Relaxed structures: Sb4Se3Te3

One point defect at a time was put into Sb4Se3Te3: Sb vacancy (site 2 of 2); Te vacancy (6-fold site); Se-on-Te antisite (6-fold site). The perfect cell has 30 atoms. Its lattice was held, and the atoms relaxed.

Sb4Se3Te3 (P-1), relaxed in PBEsol:
{"group": "P-1", "cell": {"a": 4.144, "b": 7.182, "c": 10.004, "alpha": 96.41, "beta": 101.95, "gamma": 90.0}, "sites": [["Sb", "2i", 0.1003, 0.7093, 0.2008], ["Sb", "2i", 0.4048, 0.8176, 0.8094], ["Se", "1a", 0, 0, 0], ["Se", "2i", 0.3212, 0.1077, 0.6431], ["Te", "1e", 0.5, 0.5, 0], ["Te", "2i", 0.1827, 0.3849, 0.368]]}

A neutral Sb vacancy (site 2 of 2) in Sb4Se3Te3 (P-1), 30-atom cell, relaxed in PBEsol:
29
Lattice="0.8076 4.1439 -7.1362 -9.7866 -2.0719 0.0172 -0.8076 8.2878 7.1362" pbc="T T T"
Sb -1.393 4.164 -5.029
Te -5.704 2.13 -4.368
Te -9.279 4.126 -3.692
Te 0.399 2.067 -3.558
Te -3.491 8.145 -2.879
Te -3.301 4.116 -2.718
Sb -7.475 1.987 -2.064
Sb -7.563 6.239 -2.003
Sb -1.566 6.145 -1.391
Sb -1.745 2.079 -1.318
Sb -1.789 10.474 -1.266
Se -6.326 -0.035 -0.692
Se -6.194 4.139 -0.733
Se -6.225 8.307 -0.678
Se -0.168 12.254 -0.067
Se -0.143 4.166 -0.036
Se -9.727 6.168 0.04
Se -3.58 2.021 0.728
Se -3.51 6.203 0.69
Se -3.601 10.371 0.774
Sb -8.046 4.196 1.375
Sb -8.042 8.367 1.391
Sb -2.133 4.12 2.024
Sb -2.238 8.225 2.056
Te -6.494 6.252 2.74
Te -6.225 2.319 2.985
Te -0.439 6.182 3.564
Te -4.19 8.292 4.353
Sb -8.355 6.322 5.126

A neutral Te vacancy (6-fold site) in Sb4Se3Te3 (P-1), 30-atom cell, relaxed in PBEsol:
{"group": "P-1", "cell": {"a": 8.292, "b": 10.004, "c": 10.967, "alpha": 94.78, "beta": 100.93, "gamma": 101.55}, "sites": [["Sb", "2i", 0.0115, 0.8112, 0.1974], ["Sb", "2i", 0.1703, 0.1916, 0.4625], ["Sb", "2i", 0.1807, 0.8075, 0.8823], ["Sb", "2i", 0.3282, 0.1795, 0.1276], ["Sb", "2i", 0.3456, 0.8099, 0.5273], ["Sb", "2i", 0.4867, 0.8024, 0.189], ["Se", "1a", 0, 0, 0], ["Se", "2i", 0.1445, 0.3301, 0.2448], ["Se", "2i", 0.1775, 0.6401, 0.07], ["Se", "2i", 0.332, 0.9987, 0.3339], ["Se", "2i", 0.4891, 0.3447, 0.607], ["Te", "2i", 0.0144, 0.6328, 0.4015], ["Te", "2i", 0.1687, 0.0008, 0.6694], ["Te", "2i", 0.3203, 0.3669, 0.9333], ["Te", "2i", 0.3512, 0.6347, 0.7366]]}

A neutral Se-on-Te antisite (6-fold site) in Sb4Se3Te3 (P-1), 30-atom cell, relaxed in PBEsol:
{"group": "P-1", "cell": {"a": 8.292, "b": 10.004, "c": 10.967, "alpha": 94.78, "beta": 100.93, "gamma": 101.55}, "sites": [["Sb", "2i", 0.0125, 0.8079, 0.1961], ["Sb", "2i", 0.1686, 0.8071, 0.8734], ["Sb", "2i", 0.1726, 0.1988, 0.4626], ["Sb", "2i", 0.3235, 0.183, 0.1332], ["Sb", "2i", 0.3459, 0.8085, 0.528], ["Sb", "2i", 0.494, 0.8058, 0.1982], ["Se", "1a", 0, 0, 0], ["Se", "1d", 0.5, 0, 0], ["Se", "2i", 0.1491, 0.3453, 0.2527], ["Se", "2i", 0.1806, 0.6452, 0.0704], ["Se", "2i", 0.3335, 0.0006, 0.3341], ["Se", "2i", 0.489, 0.3516, 0.6024], ["Te", "2i", 0.0149, 0.6308, 0.4007], ["Te", "2i", 0.1654, 0.0002, 0.6653], ["Te", "2i", 0.3188, 0.3666, 0.933], ["Te", "2i", 0.3505, 0.6338, 0.7351]]}
